Relaxed structures: SnSi3

Biaxial strain was applied to SnSi3 in the (0001) plane. Positive strain is tensile. The atoms and the rest of the lattice relaxed, so that the only stress is the imposed one.

SnSi3 (R3m), -1.6% biaxial strain in the (0001) plane, relaxed in r2SCAN (VASP):
{"group": "R3m", "cell": {"a": 3.979, "c": 20.04}, "sites": [["Si", "3a", 0, 0, 0.2506], ["Si", "3a", 0, 0, 0.3674], ["Si", "3a", 0, 0, 0.8808], ["Sn", "3a", 0, 0, 0.7512]]}

SnSi3 (R3m), -1.6% biaxial strain in the (0001) plane, relaxed in PBEsol (Quantum ESPRESSO):
{"group": "R3m", "cell": {"a": 3.967, "c": 20.009}, "sites": [["Si", "3a", 0, 0, 0.1191], ["Si", "3a", 0, 0, 0.6328], ["Si", "3a", 0, 0, 0.7496], ["Sn", "3a", 0, 0, 0.2485]]}

SnSi3 (R3m), -0.8% biaxial strain in the (0001) plane, relaxed in r2SCAN (VASP):
{"group": "R3m", "cell": {"a": 4.011, "c": 19.971}, "sites": [["Si", "3a", 0, 0, 0.2505], ["Si", "3a", 0, 0, 0.3678], ["Si", "3a", 0, 0, 0.881], ["Sn", "3a", 0, 0, 0.7508]]}

SnSi3 (R3m), -0.8% biaxial strain in the (0001) plane, relaxed in PBEsol (Quantum ESPRESSO):
{"group": "R3m", "cell": {"a": 4.0, "c": 19.92}, "sites": [["Si", "3a", 0, 0, 0.2503], ["Si", "3a", 0, 0, 0.3677], ["Si", "3a", 0, 0, 0.8811], ["Sn", "3a", 0, 0, 0.751]]}

SnSi3 (R3m), +0.8% biaxial strain in the (0001) plane, relaxed in r2SCAN (VASP):
{"group": "R3m", "cell": {"a": 4.076, "c": 19.841}, "sites": [["Si", "3a", 0, 0, 0.2503], ["Si", "3a", 0, 0, 0.3685], ["Si", "3a", 0, 0, 0.8813], ["Sn", "3a", 0, 0, 0.75]]}

SnSi3 (R3m), +0.8% biaxial strain in the (0001) plane, relaxed in PBEsol (Quantum ESPRESSO):
{"group": "R3m", "cell": {"a": 4.064, "c": 19.772}, "sites": [["Si", "3a", 0, 0, 0.25], ["Si", "3a", 0, 0, 0.3684], ["Si", "3a", 0, 0, 0.8814], ["Sn", "3a", 0, 0, 0.7501]]}

SnSi3 (R3m), +1.6% biaxial strain in the (0001) plane, relaxed in r2SCAN (VASP):
{"group": "R3m", "cell": {"a": 4.108, "c": 19.777}, "sites": [["Si", "3a", 0, 0, 0.1186], ["Si", "3a", 0, 0, 0.6312], ["Si", "3a", 0, 0, 0.7498], ["Sn", "3a", 0, 0, 0.2504]]}

SnSi3 (R3m), +1.6% biaxial strain in the (0001) plane, relaxed in PBEsol (Quantum ESPRESSO):
{"group": "R3m", "cell": {"a": 4.096, "c": 19.702}, "sites": [["Si", "3a", 0, 0, 0.2499], ["Si", "3a", 0, 0, 0.3688], ["Si", "3a", 0, 0, 0.8816], ["Sn", "3a", 0, 0, 0.7498]]}

SnSi3 (R3m), +1.6% biaxial strain in the (0001) plane, other dimensions held, relaxed in r2SCAN (VASP):
{"group": "R3m", "cell": {"a": 4.108, "c": 19.903}, "sites": [["Si", "3a", 0, 0, 0.1188], ["Si", "3a", 0, 0, 0.6313], ["Si", "3a", 0, 0, 0.7497], ["Sn", "3a", 0, 0, 0.2503]]}

SnSi3 (R3m), +1.6% biaxial strain in the (0001) plane, other dimensions held, relaxed in PBEsol (Quantum ESPRESSO):
{"group": "R3m", "cell": {"a": 4.096, "c": 19.844}, "sites": [["Si", "3a", 0, 0, 0.2501], ["Si", "3a", 0, 0, 0.3686], ["Si", "3a", 0, 0, 0.8814], ["Sn", "3a", 0, 0, 0.7499]]}
